FeNiAs2O8 (Pc)

The starting structure is that of FePO4 (Pc), with the Fe on one of its sites replaced by Ni, and P replaced by As.

VASP relaxed the atoms and the lattice in PBE+U, with PBE PAW potentials (O, Fe_pv, Ni_pv, As), a 520 eV cutoff, Gaussian smearing of 0.05 eV, U = 5.3 eV on Fe d, U = 6.2 eV on Ni d and 3×4×3 k-points along the computed cell's own vectors. r2SCAN was run once at that geometry, with no U, from the same starting spins. The spins are collinear and spin–orbit coupling is left out, so no moment has an orbital part. An atom's moment is the part within a sphere round it, so the atoms' moments needn't add up to the cell's. In a test, such moments on V to Ni lay typically 0.2 to 0.4 μB from measured ordered moments. In a test, a search of spin orders like the one below ended with antiparallel spins for three in four known antiferromagnets, and with parallel ones for seven in eight ferromagnets.

Computing times, on virtual CPUs of a shared Intel Xeon server
Method | k-points | Work | Runs | Total CPU time
PBE+U (VASP) | 3×4×3 | 1 cell of 24 atoms, relaxed | 19 | 12 h
r2SCAN (VASP) | 3×4×3 | 1 cell of 24 atoms, fixed geometry | 1 | 68 min
A total includes any relaxation, mostly from another method's geometry, and further runs for band edges, spin states, other properties or references, whose cells and meshes can differ.

The PBE+U formation energy is against the pure elements, each relaxed by the same method but with no U on Fe or Ni. It includes the fitted corrections of Wang et al. (2021) that the Materials Project uses: −0.687 eV for each O, −2.256 eV for each Fe and −2.541 eV for each Ni. In a test on known compounds, such values lay typically 0.05 eV per atom from measured enthalpies, and over 0.18 in one case of ten. It doesn't show whether the crystal is stable against other compounds.

The crystal is monoclinic, Pc (No. 7), with a = 8.782 Å, b = 5.377 Å, c = 9.096 Å, β = 107.3°. These and the sites are of the conventional cell, and the computed one has 24 atoms.

Element | Site | Position | Spin moment in PBE+U (μB) | Spin moment in r2SCAN (μB)
O | 2a | 0.8786, 0.2162, 0.5257 | 0.11 | 0.14
O | 2a | 0.2950, 0.4067, 0.4963 | −0.16 | −0.19
O | 2a | 0.8065, 0.3727, 0.2228 | 0.11 | 0.14
O | 2a | 0.7154, 0.1002, 0.7825 | 0.13 | 0.16
O | 2a | 0.2216, 0.2124, 0.1687 | −0.18 | −0.21
O | 2a | 0.5618, 0.3243, 0.3595 | −0.13 | −0.15
O | 2a | 0.0708, 0.2134, 0.8587 | 0.08 | 0.11
O | 2a | 0.3952, 0.1058, 0.9542 | −0.14 | −0.17
Fe | 2a | 0.8697, 0.7072, 0.2248 | 4.26 | 4.07
Ni | 2a | 0.3652, 0.2080, 0.3632 | −2.12 | −1.98
As | 2a | 0.2476, 0.7176, 0.4926 | 0.00 | 0.01
As | 2a | 0.7381, 0.2000, 0.3486 | 0.03 | 0.03

Net spin moment of the 24-atom cell: PBE+U gives 4.00 μB, r2SCAN gives 4.00 μB
Formation energy: PBE+U gives −1.472 eV/atom
Volume: PBE+U gives 17.09 Å³ per atom

In PBE+U the state given has antiparallel spins that don't cancel, and a gap at the computed k-points. Its spins started with sizes of 5 μB on Fe and 1 μB on Ni. The crystal was first relaxed from a start with parallel spins, and two other patterns of signs were then tried at that geometry. The lower lay 9 meV per atom of Fe or Ni below the first state, so it was relaxed in its turn and is the one given. The first had parallel spins, with a net moment of 16.00 μB for this cell. So small a difference leaves the true order open. The relaxation kept the symmetry of the atoms and their starting spins. Any distortions of under 0.02 Å were then averaged out.